Relaxed structures: W3MoO12

In W3MoO12, every Mo atom was replaced by Cr or Re. Each began in the structure of W3MoO12, and the atoms and the lattice relaxed within its symmetry.

W3MoO12 (I4mm), unstable to distortion according to a learned potential, relaxed in WC (GPAW):
{"group": "I4mm", "cell": {"a": 7.496, "c": 7.929}, "sites": [["Mo", "2a", 0, 0, 0.714], ["O", "2a", 0, 0, 0.4977], ["O", "2a", 0, 0, 0.9958], ["O", "4b", 0, 0.5, 0.0046], ["O", "8d", 0, 0.2494, 0.7493], ["O", "8d", 0, 0.2498, 0.2508], ["W", "2a", 0, 0, 0.2143], ["W", "4b", 0, 0.5, 0.2843]]}

W3CrO12 (I4mm), unstable to distortion according to a learned potential, relaxed in PBEsol (VASP):
{"group": "I4mm", "cell": {"a": 7.404, "c": 7.913}, "sites": [["Cr", "2a", 0, 0, 0.7139], ["O", "2a", 0, 0, 0.5121], ["O", "2a", 0, 0, 0.9873], ["O", "4b", 0, 0.5, 0.0063], ["O", "8d", 0, 0.2434, 0.7498], ["O", "8d", 0, 0.2484, 0.2513], ["W", "2a", 0, 0, 0.2051], ["W", "4b", 0, 0.5, 0.2824]]}

W3CrO12 (I4mm), unstable to distortion according to a learned potential, relaxed in LDA (SIESTA):
{"group": "I4mm", "cell": {"a": 7.367, "c": 7.772}, "sites": [["Cr", "2a", 0, 0, 0.7142], ["O", "2a", 0, 0, 0.5078], ["O", "2a", 0, 0, 0.9845], ["O", "4b", 0, 0.5, 0.0093], ["O", "8d", 0, 0.2432, 0.7497], ["O", "8d", 0, 0.2483, 0.2521], ["W", "2a", 0, 0, 0.2062], ["W", "4b", 0, 0.5, 0.2809]]}

W3ReO12 (I4mm), relaxed in PBEsol (VASP) (doubtful: two programs disagree under PBEsol):
{"group": "I4mm", "cell": {"a": 7.566, "c": 7.68}, "sites": [["O", "2a", 0, 0, 0.4985], ["O", "2a", 0, 0, 0.9922], ["O", "4b", 0, 0.5, 0.0055], ["O", "8d", 0, 0.2474, 0.7498], ["O", "8d", 0, 0.2498, 0.2503], ["Re", "2a", 0, 0, 0.7317], ["W", "2a", 0, 0, 0.2279], ["W", "4b", 0, 0.5, 0.2692]]}

W3ReO12 (I4mm), relaxed in WC (GPAW):
{"group": "I4mm", "cell": {"a": 7.527, "c": 7.725}, "sites": [["O", "2a", 0, 0, 0.4996], ["O", "2a", 0, 0, 0.9919], ["O", "4b", 0, 0.5, 0.0054], ["O", "8d", 0, 0.2465, 0.7498], ["O", "8d", 0, 0.2499, 0.2501], ["Re", "2a", 0, 0, 0.7267], ["W", "2a", 0, 0, 0.2218], ["W", "4b", 0, 0.5, 0.2747]]}

W3ReO12 (I4mm), relaxed in LDA (SIESTA):
{"group": "I4mm", "cell": {"a": 7.531, "c": 7.582}, "sites": [["O", "2a", 0, 0, 0.4992], ["O", "2a", 0, 0, 0.9927], ["O", "4b", 0, 0.5, 0.0048], ["O", "8d", 0, 0.2468, 0.7498], ["O", "8d", 0, 0.2499, 0.2503], ["Re", "2a", 0, 0, 0.737], ["W", "2a", 0, 0, 0.2345], ["W", "4b", 0, 0.5, 0.2634]]}

W3CrO12 (I4mm), held on the lattice of W3MoO12, relaxed in r2SCAN (VASP):
{"group": "I4mm", "cell": {"a": 7.511, "c": 7.964}, "sites": [["Cr", "2a", 0, 0, 0.7161], ["O", "2a", 0, 0, 0.5143], ["O", "2a", 0, 0, 0.993], ["O", "4b", 0, 0.5, 0.0021], ["O", "8d", 0, 0.2442, 0.7498], ["O", "8d", 0, 0.2489, 0.2508], ["W", "2a", 0, 0, 0.2085], ["W", "4b", 0, 0.5, 0.2808]]}

W3CrO12 (I4mm), held on the lattice of W3MoO12, relaxed in PBEsol (VASP):
{"group": "I4mm", "cell": {"a": 7.524, "c": 7.877}, "sites": [["Cr", "2a", 0, 0, 0.7173], ["O", "2a", 0, 0, 0.5141], ["O", "2a", 0, 0, 0.9917], ["O", "4b", 0, 0.5, 0.0035], ["O", "8d", 0, 0.244, 0.7498], ["O", "8d", 0, 0.2487, 0.2513], ["W", "2a", 0, 0, 0.2109], ["W", "4b", 0, 0.5, 0.2774]]}

W3CrO12 (I4mm), held on the lattice of W3MoO12, relaxed in LDA (SIESTA):
{"group": "I4mm", "cell": {"a": 7.492, "c": 7.772}, "sites": [["Cr", "2a", 0, 0, 0.7181], ["O", "2a", 0, 0, 0.5111], ["O", "2a", 0, 0, 0.9894], ["O", "4b", 0, 0.5, 0.0057], ["O", "8d", 0, 0.2438, 0.7499], ["O", "8d", 0, 0.2486, 0.2517], ["W", "2a", 0, 0, 0.2119], ["W", "4b", 0, 0.5, 0.2759]]}
